Crystal record: Be3Cd2Zn2Se7 (R3m)

The starting structure is that of ZnSe (F-43m), with 3/7 of the Zn replaced by Be and 2/7 of the Zn replaced by Cd in one ordered arrangement.

Structure relaxed by PBEsol in the program VASP. Also run on that structure: r2SCAN (VASP). Relaxed separately: the machine-learned potential MACE-MPA-0+D3(BJ).

Computing times, on virtual CPUs of a shared server
Method | k-points | One run
PBEsol (VASP) | 7×7×7 | 3.7 min on 2 CPUs
r2SCAN (VASP) | 7×7×7 | 19 min on 8 CPUs
MACE-MPA-0+D3(BJ) | n/a | under 1 s on 1 CPU
One run is the wall time to compute the 14-atom cell from scratch, at fixed geometry with those k-points, plus any analysis of its bands, orbitals and charges, which differs between methods.

The crystal is trigonal (R3m). Its primitive cell in fractional coordinates:
a, b, c = 3.904, 3.904, 22.924 Å; α, β, γ = 94.88°, 94.88°, 60°
Be 0.2878 0.2878 0.8635
Be 0.142 0.142 0.4259
Be 0.7112 0.7112 0.1337
Zn 0.9997 0.9997 0.9991
Zn 0.5762 0.5762 0.7286
Se 0.32 0.32 0.96
Se 0.6117 0.6117 0.835
Se 0.8965 0.8965 0.6894
Se 0.174 0.174 0.5221
Se 0.4659 0.4659 0.3978
Se 0.7433 0.7433 0.2299
Se 0.0351 0.0351 0.1054
Cd 0.8586 0.8586 0.5759
Cd 0.4279 0.4279 0.2837

Property | Method and value
Band gap (eV) | PBEsol gives 1.15, r2SCAN gives 1.75
Formation energy (eV/atom) | PBEsol gives −0.609, MACE-MPA-0+D3(BJ) gives −0.603
Volume per atom (Å³) | PBEsol gives 21.51, MACE-MPA-0+D3(BJ) gives 21.68
Bulk modulus (GPa) | MACE-MPA-0+D3(BJ) gives 65
Harmonic-mean electron mass (m_e) | PBEsol gives 0.139

In PBEsol the gap is direct; the valence edge is mainly Se p.

At 0 K, MACE-MPA-0+D3(BJ) finds no imaginary vibration in a supercell of 56 atoms.